Relaxed structures: Ba2SiO4

Hydrostatic pressure was applied to Ba2SiO4. The atoms and the lattice relaxed at each pressure.

Ba2SiO4 (Pnma), relaxed in PBEsol (Quantum ESPRESSO):
{"group": "Pnma", "cell": {"a": 7.488, "b": 5.768, "c": 10.22}, "sites": [["Ba", "4c", 0.0092, 0.75, 0.6935], ["Ba", "4c", 0.1592, 0.25, 0.9166], ["O", "4c", 0.0094, 0.25, 0.5843], ["O", "4c", 0.1932, 0.75, 0.9275], ["O", "8d", 0.1914, 0.5163, 0.1495], ["Si", "4c", 0.228, 0.25, 0.5791]]}

Ba2SiO4 (Pnma), at 2 GPa, relaxed in PBEsol (Quantum ESPRESSO):
{"group": "Pnma", "cell": {"a": 7.453, "b": 5.716, "c": 10.114}, "sites": [["Ba", "4c", 0.0112, 0.75, 0.6924], ["Ba", "4c", 0.1579, 0.25, 0.914], ["O", "4c", 0.01, 0.25, 0.5867], ["O", "4c", 0.1933, 0.75, 0.9261], ["O", "8d", 0.1888, 0.5151, 0.1497], ["Si", "4c", 0.2292, 0.25, 0.5792]]}

Ba2SiO4 (Pnma), at 4 GPa, relaxed in PBEsol (Quantum ESPRESSO):
{"group": "Pnma", "cell": {"a": 7.421, "b": 5.67, "c": 10.022}, "sites": [["Ba", "4c", 0.0128, 0.75, 0.6913], ["Ba", "4c", 0.157, 0.25, 0.912], ["O", "4c", 0.0105, 0.25, 0.5887], ["O", "4c", 0.1933, 0.75, 0.9249], ["O", "8d", 0.1867, 0.514, 0.1499], ["Si", "4c", 0.2303, 0.25, 0.5793]]}

Ba2SiO4 (Pnma), at 8 GPa, relaxed in PBEsol (Quantum ESPRESSO):
{"group": "Pnma", "cell": {"a": 7.366, "b": 5.591, "c": 9.87}, "sites": [["Ba", "4c", 0.0151, 0.75, 0.6894], ["Ba", "4c", 0.1557, 0.25, 0.9092], ["O", "4c", 0.0113, 0.25, 0.5918], ["O", "4c", 0.1928, 0.75, 0.9233], ["O", "8d", 0.1836, 0.512, 0.1505], ["Si", "4c", 0.2319, 0.25, 0.5796]]}
